Relaxed structures: Ti3C2

Biaxial strain was applied to Ti3C2 in the (0001) plane. Positive strain is tensile. The atoms and the rest of the lattice relaxed, so that the only stress is the imposed one.

Ti3C2 (R3m), relaxed in LAK (VASP):
{"group": "R3m", "cell": {"a": 3.114, "c": 22.251}, "sites": [["C", "3a", 0, 0, 0.3844], ["C", "3a", 0, 0, 0.5032], ["Ti", "3a", 0, 0, 0.0051], ["Ti", "3a", 0, 0, 0.2183], ["Ti", "3a", 0, 0, 0.7779]]}

Ti3C2 (R3m), +1% biaxial strain in the (0001) plane, relaxed in PBE (Quantum ESPRESSO):
{"group": "R3m", "cell": {"a": 3.123, "c": 21.943}, "sites": [["C", "3a", 0, 0, 0.4968], ["C", "3a", 0, 0, 0.6153], ["Ti", "3a", 0, 0, 0.2223], ["Ti", "3a", 0, 0, 0.7821], ["Ti", "3a", 0, 0, 0.9947]]}

Ti3C2 (R3m), +2% biaxial strain in the (0001) plane, relaxed in PBE (Quantum ESPRESSO):
{"group": "R3m", "cell": {"a": 3.154, "c": 21.831}, "sites": [["C", "3a", 0, 0, 0.3845], ["C", "3a", 0, 0, 0.5033], ["Ti", "3a", 0, 0, 0.0055], ["Ti", "3a", 0, 0, 0.2178], ["Ti", "3a", 0, 0, 0.7777]]}

Ti3C2 (R3m), +3% biaxial strain in the (0001) plane, relaxed in PBE (Quantum ESPRESSO):
{"group": "R3m", "cell": {"a": 3.185, "c": 21.714}, "sites": [["C", "3a", 0, 0, 0.4966], ["C", "3a", 0, 0, 0.6157], ["Ti", "3a", 0, 0, 0.2223], ["Ti", "3a", 0, 0, 0.7822], ["Ti", "3a", 0, 0, 0.9943]]}

Ti3C2 (R3m), +3% biaxial strain in the (0001) plane, relaxed in LAK (VASP):
{"group": "R3m", "cell": {"a": 3.207, "c": 21.921}, "sites": [["C", "3a", 0, 0, 0.3838], ["C", "3a", 0, 0, 0.5034], ["Ti", "3a", 0, 0, 0.0059], ["Ti", "3a", 0, 0, 0.2179], ["Ti", "3a", 0, 0, 0.7779]]}

Ti3C2 (R3m), +3% biaxial strain in the (0001) plane, other dimensions held, relaxed in PBE (Quantum ESPRESSO):
{"group": "R3m", "cell": {"a": 3.185, "c": 22.055}, "sites": [["C", "3a", 0, 0, 0.4969], ["C", "3a", 0, 0, 0.6152], ["Ti", "3a", 0, 0, 0.2223], ["Ti", "3a", 0, 0, 0.7833], ["Ti", "3a", 0, 0, 0.9934]]}
